Relaxed structures: HfSn2

Biaxial strain was applied to HfSn2 in the (0001) plane. Positive strain is tensile. The atoms and the rest of the lattice relaxed, so that the only stress is the imposed one.

HfSn2 (P6222), relaxed in r2SCAN+SOC (our DFT code):
{"group": "P6_222", "cell": {"a": 5.509, "c": 7.62}, "sites": [["Hf", "3c", 0, 0.5, "2/3"], ["Sn", "6i", 0.1673, 0.3345, 0]]}

HfSn2 (P6222), -1.2% biaxial strain in the (0001) plane, relaxed in r2SCAN (our DFT code):
{"group": "P6_222", "cell": {"a": 5.445, "c": 7.651}, "sites": [["Hf", "3c", 0, 0.5, "2/3"], ["Sn", "6i", 0.167, 0.334, 0]]}

HfSn2 (P6222), -1.2% biaxial strain in the (0001) plane, relaxed in PBEsol (our DFT code):
{"group": "P6_222", "cell": {"a": 5.401, "c": 7.607}, "sites": [["Hf", "3c", 0, 0.5, "2/3"], ["Sn", "6i", 0.1673, 0.3346, 0]]}

HfSn2 (P6222), -1.2% biaxial strain in the (0001) plane, relaxed in r2SCAN+SOC (our DFT code):
{"group": "P6_222", "cell": {"a": 5.443, "c": 7.648}, "sites": [["Hf", "3c", 0, 0.5, "2/3"], ["Sn", "6i", 0.167, 0.334, 0]]}

HfSn2 (P6222), -1.2% biaxial strain in the (0001) plane, relaxed in PBE (CP2K):
{"group": "P6_222", "cell": {"a": 5.522, "c": 7.744}, "sites": [["Hf", "3c", 0, 0.5, "2/3"], ["Sn", "6i", 0.1676, 0.3352, 0]]}

HfSn2 (P6222), +1.2% biaxial strain in the (0001) plane, relaxed in r2SCAN (our DFT code):
{"group": "P6_222", "cell": {"a": 5.578, "c": 7.594}, "sites": [["Hf", "3c", 0, 0.5, "2/3"], ["Sn", "6i", 0.1675, 0.3351, 0]]}

HfSn2 (P6222), +1.2% biaxial strain in the (0001) plane, relaxed in PBEsol (our DFT code):
{"group": "P6_222", "cell": {"a": 5.532, "c": 7.553}, "sites": [["Hf", "3c", 0, 0.5, "2/3"], ["Sn", "6i", 0.1679, 0.3358, 0]]}

HfSn2 (P6222), +1.2% biaxial strain in the (0001) plane, relaxed in r2SCAN+SOC (our DFT code):
{"group": "P6_222", "cell": {"a": 5.575, "c": 7.59}, "sites": [["Hf", "3c", 0, 0.5, "2/3"], ["Sn", "6i", 0.1676, 0.3352, 0]]}

HfSn2 (P6222), +1.2% biaxial strain in the (0001) plane, relaxed in PBE (CP2K):
{"group": "P6_222", "cell": {"a": 5.656, "c": 7.686}, "sites": [["Hf", "3c", 0, 0.5, "2/3"], ["Sn", "6i", 0.1685, 0.337, 0]]}

HfSn2 (P6222), +2.4% biaxial strain in the (0001) plane, relaxed in r2SCAN (our DFT code):
{"group": "P6_222", "cell": {"a": 5.644, "c": 7.567}, "sites": [["Hf", "3c", 0, 0.5, "2/3"], ["Sn", "6i", 0.168, 0.336, 0]]}

HfSn2 (P6222), +2.4% biaxial strain in the (0001) plane, relaxed in PBEsol (our DFT code):
{"group": "P6_222", "cell": {"a": 5.598, "c": 7.525}, "sites": [["Hf", "3c", 0, 0.5, "2/3"], ["Sn", "6i", 0.1684, 0.3368, 0]]}

HfSn2 (P6222), +2.4% biaxial strain in the (0001) plane, relaxed in PBE (VASP):
{"group": "P6_222", "cell": {"a": 5.679, "c": 7.616}, "sites": [["Hf", "3c", 0, 0.5, "2/3"], ["Sn", "6i", 0.1687, 0.3375, 0]]}

HfSn2 (P6222), +2.4% biaxial strain in the (0001) plane, relaxed in r2SCAN+SOC (our DFT code):
{"group": "P6_222", "cell": {"a": 5.641, "c": 7.562}, "sites": [["Hf", "3c", 0, 0.5, "2/3"], ["Sn", "6i", 0.1681, 0.3362, 0]]}

HfSn2 (P6222), +2.4% biaxial strain in the (0001) plane, other dimensions held, relaxed in r2SCAN (our DFT code):
{"group": "P6_222", "cell": {"a": 5.644, "c": 7.625}, "sites": [["Hf", "3c", 0, 0.5, "2/3"], ["Sn", "6i", 0.1679, 0.3358, 0]]}

HfSn2 (P6222), +2.4% biaxial strain in the (0001) plane, other dimensions held, relaxed in PBEsol (our DFT code):
{"group": "P6_222", "cell": {"a": 5.598, "c": 7.581}, "sites": [["Hf", "3c", 0, 0.5, "2/3"], ["Sn", "6i", 0.1683, 0.3366, 0]]}

HfSn2 (P6222), +2.4% biaxial strain in the (0001) plane, other dimensions held, relaxed in r2SCAN+SOC (our DFT code):
{"group": "P6_222", "cell": {"a": 5.641, "c": 7.62}, "sites": [["Hf", "3c", 0, 0.5, "2/3"], ["Sn", "6i", 0.168, 0.336, 0]]}

HfSn2 (P6222), +2.4% biaxial strain in the (0001) plane, other dimensions held, relaxed in PBE (CP2K):
{"group": "P6_222", "cell": {"a": 5.723, "c": 7.716}, "sites": [["Hf", "3c", 0, 0.5, "2/3"], ["Sn", "6i", 0.169, 0.3381, 0]]}
